Computed properties of HfTiNb2Se2Te6 (P1)

This crystal was built from HfZrSeTe3 (Cm; itself made from ZrTe2 by substitution) by replacing 50% of the Hf by Ti in an ordered pattern, then replacing Zr by Nb.

How was it computed?
We optimised the atoms and lattice with plane-wave r2SCAN+D3(BJ) in our DFT code. We then ran the hybrid HSE06+D3(BJ) (our DFT code) on the result. For comparison we relaxed it with rVV10 (our DFT code).

Computing times, on virtual CPUs of a shared AMD EPYC server
Method | k-points | One run
r2SCAN+D3(BJ) (our DFT code) | 6×6×5 | 4.8 min on 2 CPUs
r2SCAN+D3(BJ) (VASP) | 6×6×5 | not given
rVV10 (our DFT code) | 6×6×5 | 3.7 min on 2 CPUs
r2SCAN+D3(BJ)-ATM (our DFT code) | 6×6×5 | 3 min on 2 CPUs
HISS (our DFT code) | 3×3×3 | 3 min on 2 CPUs
HSE06+D3(BJ) (our DFT code) | 6×6×5 | 1.8 min on 16 CPUs
One run is the wall time to compute the 12-atom cell from scratch, at fixed geometry with those k-points, plus any analysis of its bands, orbitals and charges, which differs between methods.

HSE06+D3(BJ) tends to make a metal's bands too wide and its moments too large, so a GGA is often nearer to measurement. The density of states is a broadened average over interpolated bands, and can be 20% or more from the value at the Fermi level itself.

Where are the atoms?
data_HfTiNb2Se2Te6
_symmetry_space_group_name_H-M 'P1'
_symmetry_Int_Tables_number 1
_cell_length_a 7.428
_cell_length_b 7.433
_cell_length_c 7.614
_cell_angle_alpha 61.16
_cell_angle_beta 76.21
_cell_angle_gamma 60.02
loop_
_atom_site_label
_atom_site_fract_x
_atom_site_fract_y
_atom_site_fract_z
Se1 0.8337 0.9503 0.7668
Se2 0.3295 0.4491 0.7608
Nb1 0.5047 0.0048 0.9941
Nb2 0.0021 0.5083 0.9941
Te1 0.6678 0.5352 0.2653
Te2 0.164 0.0355 0.2578
Te3 0.8405 0.464 0.7269
Te4 0.3277 0.9773 0.7254
Te5 0.6749 0.0309 0.2665
Te6 0.1641 0.5423 0.2657
Ti1 0.995 0.0001 0.9892
Hf1 0.4961 0.5022 0.9875

What does the calculation predict?
Property | Method and value
Formation energy (eV/atom) | r2SCAN+D3(BJ) gives −0.788, rVV10 gives −0.611
Volume per atom (Å³) | r2SCAN+D3(BJ) gives 26.58, rVV10 gives 27.51
Density of states within 0.4 eV of E_F (states/eV per atom) | r2SCAN+D3(BJ) gives 0.55, HSE06+D3(BJ) gives 0.45, rVV10 gives 0.62

It has no band gap in r2SCAN+D3(BJ). It has none in HSE06+D3(BJ) either.